Al3Ga5P2Sb6 (Pm)

Al3Ga5P2Sb6 was built from Ga4PSb3 (R3m; itself made from GaSb by substitution) by replacing 37.5% of the Ga by Al in an ordered pattern.

The geometry is from r2SCAN (VASP, 450 eV cutoff) under symmetry constraints. Single-point runs followed with the hybrid HSE06 (VASP). Values from PBEsol (VASP) follow a separate relaxation.

Computing times, on virtual CPUs of a shared Intel Xeon server
Method | k-points | One run
r2SCAN (VASP) | 7×4×2 | 4.3 min on 4 CPUs
PBEsol (VASP) | 7×4×2 | 3.3 min on 2 CPUs
v2-sregTM (VASP) | 7×4×2 | 6.1 min on 2 CPUs
HSE06 (VASP) | 8×4×2 | 21 min on 16 CPUs
One run is the wall time to compute the 16-atom cell from scratch, at fixed geometry with those k-points, plus any analysis of its bands, orbitals and charges, which differs between methods. HSE06 (VASP) takes its exact exchange from every second k-point along each axis.

Spin-orbit coupling is left out of the properties listed below, though the crystal holds Sb. The formation energy's elemental references include orthorhombic P. The density of states is a broadened average over interpolated bands, and can be 20% or more from the value at the Fermi level itself.

The crystal is monoclinic (Pm). Its primitive cell in extended XYZ format, in Å:
16
Lattice="-2.1163 3.6656 0 -6.3419 -3.6615 -0.0029 2.1188 1.2233 13.8509" pbc="T T T"
P 0.006 0.004 2.583
P -4.238 -0.003 2.589
Ga 0.001 0.001 0.218
Ga -4.229 0.002 0.219
Ga -4.23 0.001 10.469
Ga -6.333 -1.213 6.849
Ga -2.112 1.225 3.262
Al 0.01 0.006 10.468
Al -2.117 -1.222 6.87
Al -4.231 -2.443 3.228
Sb 0.007 0.004 13.128
Sb -4.226 0.004 13.116
Sb 0.007 2.448 9.503
Sb -2.116 -1.221 9.533
Sb -4.23 -2.442 5.901
Sb -2.108 1.227 5.924

At 0 K, the machine-learned potential PET-OMat-S finds no imaginary vibration in a supercell of 32 atoms. Its r2SCAN energy of mixing from Ga4PSb3 and Al4PSb3 in the R3m structure is +3 meV/atom.

Property | Method and value
Band gap (eV) | r2SCAN gives 0.02, HSE06 gives 0.33, PBEsol gives 0.00
Formation energy (eV/atom) | r2SCAN gives −0.263, PBEsol gives −0.143
Volume per atom (Å³) | r2SCAN gives 26.83, PBEsol gives 26.60
Density of states within 0.4 eV of E_F (states/eV per atom) | PBEsol gives 0.06

The r2SCAN gap is so narrow that the bands may be crossed or inverted.